Relaxed structures: CsTlBrF2

A uniaxial stress strained CsTlBrF2 along [001]. Positive strain is tensile. Indices refer to the conventional cell of the ordered crystal (Imm2). The atoms and the rest of the lattice relaxed, so that the only stress is the imposed one.

CsTlBrF2 (Imm2), -1% uniaxial strain along [001], relaxed in PBE:
{"group": "Imm2", "cell": {"a": 7.975, "b": 9.774, "c": 7.519}, "sites": [["Br", "4c", 0.2444, 0.5, 0.7734], ["Cs", "4d", 0, 0.2747, 0.4542], ["F", "4c", 0.1892, 0.5, 0.2514], ["F", "4d", 0, 0.2728, 0.0417], ["Tl", "2a", 0, 0, 0.9283], ["Tl", "2b", 0, 0.5, 0.0302]]}

CsTlBrF2 (Imm2), +1% uniaxial strain along [001], relaxed in PBE:
{"group": "Imm2", "cell": {"a": 7.914, "b": 9.733, "c": 7.671}, "sites": [["Br", "4c", 0.2432, 0, 0.775], ["Cs", "4d", 0, 0.2245, 0.4512], ["F", "4c", 0.1909, 0, 0.2486], ["F", "4d", 0, 0.2278, 0.0444], ["Tl", "2a", 0, 0, 0.031], ["Tl", "2b", 0, 0.5, 0.9307]]}

CsTlBrF2 (Imm2), +2% uniaxial strain along [001], relaxed in PBE:
{"group": "Imm2", "cell": {"a": 7.886, "b": 9.711, "c": 7.747}, "sites": [["Br", "4c", 0.2427, 0, 0.7759], ["Cs", "4d", 0, 0.224, 0.4497], ["F", "4c", 0.1915, 0, 0.2473], ["F", "4d", 0, 0.2281, 0.0455], ["Tl", "2a", 0, 0, 0.0314], ["Tl", "2b", 0, 0.5, 0.9318]]}

CsTlBrF2 (Imm2), +2% uniaxial strain along [001], other dimensions held, relaxed in PBE:
{"group": "Imm2", "cell": {"a": 7.944, "b": 9.753, "c": 7.747}, "sites": [["Br", "4c", 0.2419, 0.5, 0.7764], ["Cs", "4d", 0, 0.2761, 0.4482], ["F", "4c", 0.1902, 0.5, 0.2476], ["F", "4d", 0, 0.2727, 0.0453], ["Tl", "2a", 0, 0, 0.9334], ["Tl", "2b", 0, 0.5, 0.0316]]}
